Relaxed structures: Fe3CoPdNi

The amount of Pt in Fe3CoPdNi was varied, by putting it in place of one Pd atom in cells of 36 and 24 atoms. In each cell the atoms and the lattice relaxed.

Fe3CoPdNi (Amm2), spin-polarized, relaxed in r2SCAN (doubtful: it relaxed to a cell whose proportions differ from the given one's by over 8%):
{"group": "Amm2", "cell": {"a": 3.396, "b": 3.837, "c": 11.25}, "sites": [["Co", "2b", 0.5, 0, 0.8326], ["Fe", "2a", 0, 0, 0.326], ["Fe", "2a", 0, 0, 0.6749], ["Fe", "2a", 0, 0, 0.9984], ["Ni", "2b", 0.5, 0, 0.1653], ["Pd", "2b", 0.5, 0, 0.5028]]}

Pt substituting for Pd in Fe3CoPdNi (Amm2), 16.7% Pt, spin-polarized, relaxed in PBE:
{"group": "Imm2", "cell": {"a": 7.208, "b": 11.153, "c": 10.945}, "sites": [["Co", "2a", 0, 0, 0.0802], ["Co", "2b", 0, 0.5, 0.5792], ["Co", "4d", 0, 0.1672, 0.579], ["Co", "4d", 0, 0.3334, 0.0795], ["Fe", "4c", 0.2496, 0, 0.2486], ["Fe", "4c", 0.2498, 0, 0.9237], ["Fe", "4c", 0.2499, 0.5, 0.0776], ["Fe", "8e", 0.2499, 0.1666, 0.0777], ["Fe", "8e", 0.2499, 0.3333, 0.9239], ["Fe", "8e", 0.2499, "1/6", 0.7484], ["Ni", "2a", 0, 0, 0.4188], ["Ni", "2b", 0, 0.5, 0.9194], ["Ni", "4d", 0, 0.1667, 0.9193], ["Ni", "4d", 0, 0.3335, 0.4193], ["Pd", "2b", 0, 0.5, 0.2513], ["Pd", "4d", 0, 0.167, 0.2515], ["Pd", "4d", 0, 0.3339, 0.7513], ["Pt", "2a", 0, 0, 0.7511]]}

Pt substituting for Pd in Fe3CoPdNi (Amm2), 16.7% Pt, spin-polarized, relaxed in r2SCAN (doubtful: it relaxed to a cell whose proportions differ from the given one's by over 8%):
{"group": "Imm2", "cell": {"a": 6.796, "b": 11.491, "c": 11.283}, "sites": [["Co", "2a", 0, 0, 0.0829], ["Co", "2b", 0, 0.5, 0.5825], ["Co", "4d", 0, 0.1674, 0.5819], ["Co", "4d", 0, 0.3335, 0.0827], ["Fe", "4c", 0.2491, 0.5, 0.4249], ["Fe", "4c", 0.2497, 0, 0.2487], ["Fe", "4c", 0.25, 0, 0.576], ["Fe", "8e", 0.2497, 0.1667, 0.0761], ["Fe", "8e", 0.2498, 0.1669, 0.4246], ["Fe", "8e", 0.2499, 0.167, 0.7487], ["Ni", "2a", 0, 0, 0.4148], ["Ni", "2b", 0, 0.5, 0.9159], ["Ni", "4d", 0, 0.167, 0.9157], ["Ni", "4d", 0, 0.3337, 0.4153], ["Pd", "2b", 0, 0.5, 0.2525], ["Pd", "4d", 0, 0.167, 0.2527], ["Pd", "4d", 0, 0.3339, 0.7527], ["Pt", "2a", 0, 0, 0.7528]]}

Pt substituting for Pd in Fe3CoPdNi (Amm2), 25% Pt, spin-polarized, relaxed in PBE:
24
Lattice="3.6085 -1.8593 -5.4663 -3.6085 1.8593 -5.4663 -0.001 7.4353 0" pbc="T T T"
Fe 0.001 1.857 -9.035
Fe -0.005 5.578 -9.027
Fe 0.001 3.715 -7.352
Fe -0.004 0.003 -7.348
Co -1.804 1.859 -7.323
Co 1.803 1.86 -7.338
Co -1.805 5.577 -7.33
Co 1.804 5.575 -7.338
Pt 1.804 0 -5.454
Fe -0.001 1.854 -5.483
Pd -1.79 3.72 -5.45
Pd 1.804 3.717 -5.452
Fe -0.001 5.582 -5.484
Pd -1.82 7.433 -5.45
Fe -0.001 0.002 -3.569
Ni -1.804 1.859 -3.62
Ni 1.804 1.858 -3.614
Fe 0.004 3.716 -3.56
Ni -1.805 5.577 -3.615
Ni 1.803 5.577 -3.614
Fe 0.004 1.856 -1.882
Fe -0.003 5.579 -1.886
Fe 0.001 0.005 -0.016
Fe 0 3.712 -0.018

Pt substituting for Pd in Fe3CoPdNi (Amm2), 25% Pt, spin-polarized, relaxed in r2SCAN (doubtful: it relaxed to a cell whose proportions differ from the given one's by over 8%):
24
Lattice="3.3994 -1.9167 -5.6376 -3.3994 1.9167 -5.6376 0.0013 7.669 0" pbc="T T T"
Fe 0.011 1.917 -9.309
Fe -0.002 5.752 -9.301
Fe 0.001 3.834 -7.603
Fe -0.004 7.671 -7.596
Co -1.7 1.917 -7.522
Co 1.701 1.924 -7.534
Co 1.7 5.746 -7.534
Co -1.699 5.751 -7.522
Fe 0 1.913 -5.651
Pt 1.7 0 -5.607
Pd -1.678 3.836 -5.608
Pd 1.701 3.835 -5.608
Fe 0.001 5.756 -5.649
Pd -1.72 7.667 -5.608
Ni -1.7 1.917 -3.778
Ni 1.697 1.918 -3.767
Ni -1.699 5.751 -3.776
Ni 1.704 5.751 -3.767
Fe 0.004 3.835 -3.664
Fe -0.01 7.669 -3.671
Fe 0.006 1.916 -1.959
Fe 0 5.753 -1.965
Fe 0.001 0.004 -0.014
Fe 0 3.83 -0.011
